Monoclinic Ca2SOCl2 from first principles

Ca2SOCl2 was modelled from CaOCl (C2/m) by replacing 50% of the O by S in an ordered pattern.

How was it computed?
VASP relaxed the cell in HSE06+D3, with PBE PAW potentials (O, S, Cl, Ca_sv), a 520 eV cutoff, Gaussian smearing of 0.02 eV, 25% exact exchange screened at 0.2 1/Å, and energies, forces and stresses corrected to twice the k-points along each axis by r2SCAN's change. A copy was also relaxed with r2SCAN+D3(BJ) (VASP).

Computing times, on virtual CPUs of a shared Intel Xeon server
Method | k-points | One run
HSE06+D3 (VASP) | 4×4×2 | not given
r2SCAN+D3(BJ) (VASP) | 7×7×3 | not given
rSCAN (GPAW) | 7×7×3 | 8.6 min on 2 CPUs
TASK (GPAW) | 7×7×3 | 9.5 min on 2 CPUs
HSE12s (VASP) | 4×4×2 | not given
RPA@r2SCAN (VASP) | n/a | not given
HSE06+BSE (VASP) | 7×7×3 | not given
One run is the wall time to compute the 6-atom cell from scratch, at fixed geometry with those k-points, plus any analysis of its bands, orbitals and charges, which differs between methods. Semilocal runs correct the energies, forces and stresses of HSE06+D3 (VASP) and HSE12s (VASP) for a coarse k-mesh, and a single run's time leaves them out. The time of a method with +BSE in its name includes its semilocal bands and screening, but not the run whose gap it borrows. The RPA's time for a cell covers about twenty starts of its program, on the primitive cell and several k-meshes, which count as one run.

The formation energy's elemental references include the S8 molecule. HSE06+D3 (VASP): In tests on layered crystals, this functional mostly had a layer's own lattice within 1%, but put the layers 2 to 3% too far apart. The HSE06+D3 k-mesh is coarse, which can put its gap about 0.05 eV off.

Where are the atoms?
data_Ca2SOCl2
_symmetry_space_group_name_H-M 'C2'
_symmetry_Int_Tables_number 5
_cell_length_a 7.093
_cell_length_b 4.37
_cell_length_c 8.93
_cell_angle_alpha 90
_cell_angle_beta 90.74
_cell_angle_gamma 90
loop_
_atom_site_label
_atom_site_fract_x
_atom_site_fract_y
_atom_site_fract_z
S1 0 0.4018 0
O1 0 0.7825 0
Cl1 0.3258 0.4523 0.66
Ca1 0.3267 0.4556 0.1942

What does the calculation predict?
Property | HSE06+D3 | r2SCAN+D3(BJ)
Band gap (eV) | 3.49 | 2.36
Formation energy (eV/atom) | n/a | −2.372
Volume per atom (Å³) | 23.06 | 22.31
Harmonic-mean electron mass (m_e) | 0.722 | n/a

In HSE06+D3 the gap is indirect; the valence edge is mainly O p and S p. The machine-learned potential MACE-MPA-0+D3(BJ) has no result, as it relaxes the parent to another structure. Excitons were added by the Bethe-Salpeter equation (HSE06+BSE, in VASP), on r2SCAN bands moved rigidly to the gap of HSE06+D3. In tests, such excitons' binding energies lay 10 to 90% above those of published calculations. The ions are held still. In a polar crystal their screening weakens the real binding, at times severalfold if it is well under 1 eV. The equation's k-mesh and limited bands can put its refractive index 5% off, or 10% near the absorption edge. HSE06's gap is often 1 to 3 eV too narrow in a wide-gap crystal, and about 1 eV in a thin film, which puts the excitons too low by as much, and an index up to 15% too high. In HSE06+BSE, the lowest direct exciton's binding energy is 1.70 eV, the lowest bright exciton's energy is 3.52 eV and the mean refractive index at 589 nm is 1.93. The binding energy counts from the smallest direct gap, and that exciton is dark or weak.

What is known of its stability?
At 0 K, rev-vdW-DF2 in the program VASP finds it unstable, with imaginary vibration at the zone centre (down to 59i cm⁻¹). The RPA's numerical error is about 5 meV per atom in a crystal with a clear gap and 15 in one without, or at times three times that, so it doesn't resolve smaller differences. In RPA@r2SCAN (VASP), at the HSE06+D3 geometry, this crystal's formation energy from the elements is −2.317 eV/atom.